Relaxed structures: Ni3In2

Films of Ni3In2 were cut with (10-10) or (10-11) faces. Each has the bulk's composition, and bare surfaces. The in-plane lattice was held at the bulk's, and all atoms relaxed.

Ni3In2 (P63/mmc), relaxed in PBEsol:
{"group": "P6_3/mmc", "cell": {"a": 5.193, "c": 12.714}, "sites": [["In", "2b", 0, 0, 0.25], ["In", "2c", "1/3", "2/3", 0.25], ["In", "4f", "1/3", "2/3", 0.5938], ["Ni", "12k", 0.1643, 0.3287, 0.0804]]}

The (10-10) surface of Ni3In2 (P63/mmc), 9.0 Å film, relaxed in r2SCAN:
40
Lattice="5.2162 0 0 0 12.8057 0 0 0 20.4953" pbc="T T F"
In 0 7.418 6.406
In 0 11.79 6.406
In 0 3.201 6.536
Ni 2.608 7.231 6.761
Ni 2.608 11.977 6.761
Ni 1.294 1.066 7.33
Ni 3.922 1.066 7.33
Ni 1.294 5.336 7.33
Ni 3.922 5.336 7.33
In 2.608 9.604 7.695
In 2.608 3.201 7.89
Ni 1.286 7.47 8.75
Ni 3.93 7.47 8.75
Ni 1.286 11.739 8.75
Ni 3.93 11.739 8.75
Ni 2.608 1.048 9.454
In 0 1.192 9.548
In 0 5.211 9.548
Ni 2.608 5.355 9.454
In 0 9.604 9.502
In 2.608 7.595 10.947
In 2.608 11.613 10.947
In 2.608 3.201 10.993
Ni 0 7.451 11.041
Ni 0 11.758 11.041
Ni 1.322 1.067 11.746
Ni 3.895 1.067 11.746
Ni 1.322 5.336 11.746
Ni 3.895 5.336 11.746
In 0 9.604 12.605
In 0 3.201 12.8
Ni 1.314 7.469 13.165
Ni 3.903 7.469 13.165
Ni 1.314 11.739 13.165
Ni 3.903 11.739 13.165
Ni 0 0.829 13.735
Ni 0 5.574 13.735
In 2.608 9.604 13.96
In 2.608 1.016 14.089
In 2.608 5.387 14.089

The (10-10) surface of Ni3In2 (P63/mmc), 9.0 Å film, relaxed in PBEsol:
40
Lattice="5.1924 0 0 0 12.7146 0 0 0 20.4953" pbc="T T F"
In 0 7.395 6.422
In 0 11.677 6.422
In 0 3.179 6.547
Ni 2.596 7.188 6.765
Ni 2.596 11.883 6.765
Ni 1.288 1.054 7.335
Ni 3.904 1.054 7.335
Ni 1.288 5.303 7.335
Ni 3.904 5.303 7.335
In 2.596 9.536 7.721
In 2.596 3.179 7.915
Ni 1.277 7.403 8.76
Ni 3.915 7.403 8.76
Ni 1.277 11.669 8.76
Ni 3.915 11.669 8.76
Ni 2.596 1.026 9.466
In 0 1.231 9.548
In 0 5.127 9.548
Ni 2.596 5.331 9.466
In 0 9.536 9.502
In 2.596 7.588 10.948
In 2.596 11.484 10.948
In 2.596 3.179 10.993
Ni 0 7.384 11.03
Ni 0 11.688 11.03
Ni 1.319 1.046 11.736
Ni 3.873 1.046 11.736
Ni 1.319 5.311 11.736
Ni 3.873 5.311 11.736
In 0 9.536 12.581
In 0 3.179 12.774
Ni 1.308 7.412 13.16
Ni 3.884 7.412 13.16
Ni 1.308 11.66 13.16
Ni 3.884 11.66 13.16
Ni 0 0.831 13.73
Ni 0 5.526 13.73
In 2.596 9.536 13.949
In 2.596 1.037 14.074
In 2.596 5.32 14.074

The (10-11) surface of Ni3In2 (P63/mmc), 8.5 Å film, relaxed in r2SCAN:
40
Lattice="5.2162 0 0 -2.6081 13.5791 0 0 0 20.8617" pbc="T T F"
In 0 8.031 6.507
Ni 2.608 7.983 6.929
In 2.608 1.439 7.046
In 2.608 10.585 7.054
Ni 0 1.361 7.411
Ni -1.356 12.845 7.498
Ni 1.356 12.845 7.498
In 0 3.964 7.726
Ni 1.271 6.288 7.991
Ni 3.945 6.288 7.991
Ni -1.284 8.79 8.716
Ni 1.284 8.79 8.716
In 0 11.032 8.712
In 2.608 4.468 9.209
Ni 1.356 2.182 9.296
Ni 3.86 2.182 9.296
Ni 2.608 0.007 9.479
In 2.608 13.427 9.642
Ni 2.608 7.032 9.965
In 0 6.902 10.147
In 2.608 9.697 10.715
Ni 0 9.567 10.896
In 0 3.173 11.22
Ni 2.608 3.013 11.382
Ni 1.356 0.838 11.566
Ni 3.86 0.838 11.566
In 0 12.131 11.652
In 2.608 5.567 12.149
Ni -1.324 7.809 12.145
Ni 1.324 7.809 12.145
Ni -1.337 10.311 12.871
Ni 1.337 10.311 12.871
In 2.608 12.635 13.136
Ni 1.253 3.755 13.364
Ni 3.964 3.755 13.364
Ni 0 1.659 13.451
In 2.608 1.582 13.816
In 0 6.014 13.807
Ni 0 8.616 13.933
In 2.608 8.568 14.355

The (10-11) surface of Ni3In2 (P63/mmc), 8.5 Å film, relaxed in PBEsol:
40
Lattice="5.1924 0 0 -2.5962 13.4864 0 0 0 20.8617" pbc="T T F"
In 0 7.984 6.516
Ni 2.596 7.926 6.933
In 2.596 1.453 7.066
In 2.596 10.506 7.067
Ni 0 1.35 7.431
Ni -1.344 12.757 7.487
Ni 1.344 12.757 7.487
In 0 3.94 7.744
Ni 1.269 6.245 8
Ni 3.924 6.245 8
Ni -1.273 8.714 8.732
Ni 1.273 8.714 8.732
In 0 10.954 8.709
In 2.596 4.436 9.226
Ni 1.342 2.159 9.317
Ni 3.851 2.159 9.317
Ni 2.596 0.009 9.471
In 2.596 13.283 9.642
Ni 2.596 6.995 9.981
In 0 6.804 10.165
In 2.596 9.682 10.696
Ni 0 9.491 10.881
In 0 3.203 11.22
Ni 2.596 2.991 11.39
Ni 1.342 0.841 11.545
Ni 3.851 0.841 11.545
In 0 12.05 11.636
Ni -1.324 7.772 12.13
Ni 1.324 7.772 12.13
In 2.596 5.532 12.152
Ni -1.328 10.241 12.862
Ni 1.328 10.241 12.862
In 2.596 12.546 13.118
Ni 0 1.649 13.431
Ni 1.252 3.729 13.375
Ni 3.941 3.729 13.375
In 2.596 1.547 13.795
In 0 5.98 13.795
Ni 0 8.56 13.929
In 2.596 8.501 14.345
